Computed properties of HfTi2VSe8 (Pmmm)

HfTi2VSe8 was derived from HfTi2VO8 (Pmmm; itself made from TiO2 by substitution) by replacing O by Se.

How was it computed?
Our DFT code relaxed the cell in PBE, with our DFT code's soft PAW datasets, plane waves to 420 eV, Gaussian smearing of 0.1 eV. That geometry also served for r2SCAN (our DFT code).

Computing times, on virtual CPUs of a shared Intel Xeon (Granite Rapids) server
Method | k-points | One run
PBE (our DFT code) | 9×4×4 | 1.7 min on 8 CPUs
r2SCAN (our DFT code) | 9×4×4 | 2.5 min on 6 CPUs
HSE06 (our DFT code) | 5×2×2 | 4.9 min on 6 CPUs
One run is the wall time to compute the 12-atom cell from scratch, at fixed geometry with those k-points, plus any analysis of its bands, orbitals and charges, which differs between methods.

A machine-learned potential finds that this structure, once disturbed, distorts and gains at least 25 meV per atom. The density of states is a broadened average over interpolated bands, and can be 20% or more from the value at the Fermi level itself. Bulk HfTi2VSe8 was computed with parallel spins. At its relaxed geometry under PBE, the lower of two antiparallel starts ends within 15 meV per magnetic atom, so the true order is left open.

Where are the atoms?
The crystal is orthorhombic (Pmmm). Its primitive cell in POSCAR format:
HfTi2VSe8
1.0
0 0 -3.6213
0 -8.8555 0
-8.8257 0 0
Se Ti V Hf
8 2 1 1
Direct
0.5 0 0.2995
0 0.292 0.5
0 0.708 0.5
0.5 0 0.7005
0.5 0.5 0.8057
0 0.8075 0
0 0.1925 0
0.5 0.5 0.1943
0 0 0.5
0 0.5 0
0.5 0 0
0.5 0.5 0.5

What does the calculation predict?
Property | Method and value
Formation energy (eV/atom) | PBE gives −0.889
Spin moment per atom (μB) | PBE gives 0.09, r2SCAN gives 0.10
Volume per atom (Å³) | PBE gives 23.59
Density of states within 0.4 eV of E_F (states/eV per atom) | PBE gives 0.44, r2SCAN gives 0.34

It has no band gap in PBE, and the states at the Fermi level are mainly V d and Se p. Local-orbital PBE in the program CP2K has no result, as it didn't converge within the allowed steps.